Al4AsBi3 (P-4m2)

This crystal was modelled from Al4AsSb3 (P-4m2; itself made from AlSb by substitution) by replacing Sb by Bi.

PBEsol: plane-wave DFT (VASP), gave the structure
PBE0: hybrid DFT (PySCF), at the PBEsol geometry
PET-MAD-S 1.6: machine-learned potential, relaxed for itself
rSCAN: meta-GGA DFT (GPAW), at the PBEsol geometry

Computing times, on virtual CPUs of a shared Intel Xeon server
Method | k-points | One run
PBEsol (VASP) | 6×6×2 | not given
rSCAN (GPAW) | 6×6×2 | 2.8 min on 2 CPUs
PBE0 (PySCF) | 4×4×1 | not given
PET-MAD-S 1.6 | n/a | under 1 s on 1 CPU
One run is the wall time to compute the 8-atom cell from scratch, at fixed geometry with those k-points, plus any analysis of its bands, orbitals and charges, which differs between methods.

Spin-orbit coupling is left out of the properties listed below, though the crystal holds Bi.

Band gap (eV): PBEsol gives 0.00, PBE0 gives 1.30, rSCAN gives 0.37
Formation energy (eV/atom): PBEsol gives 0.012, PET-MAD-S 1.6 gives −0.112
Volume per atom (Å³): PBEsol gives 29.49, PET-MAD-S 1.6 gives 29.78
Bulk modulus (GPa): PBEsol gives 48, PET-MAD-S 1.6 gives 49
Shear modulus (GPa): PBEsol gives 24, PET-MAD-S 1.6 gives 29
Debye temperature from elasticity (K): PBEsol gives 222, PET-MAD-S 1.6 gives 243
Highest TO phonon at Γ (cm⁻¹): PBEsol gives 321, PET-MAD-S 1.6 gives 332

It has no band gap in PBEsol.

At 0 K, PBEsol finds no imaginary vibration at the zone centre.

{"space_group": "P-4m2 (No. 115)", "abc_angstrom": [4.373, 4.373, 12.338], "angles": [90, 90, 90], "sites": [["Al", "2g", 0, 0.5, 0.1319], ["Al", "2g", 0.5, 0, 0.3944], ["As", "1c", 0.5, 0.5, 0.5], ["Bi", "1b", 0.5, 0.5, 0], ["Bi", "2e", 0, 0, 0.2632]]}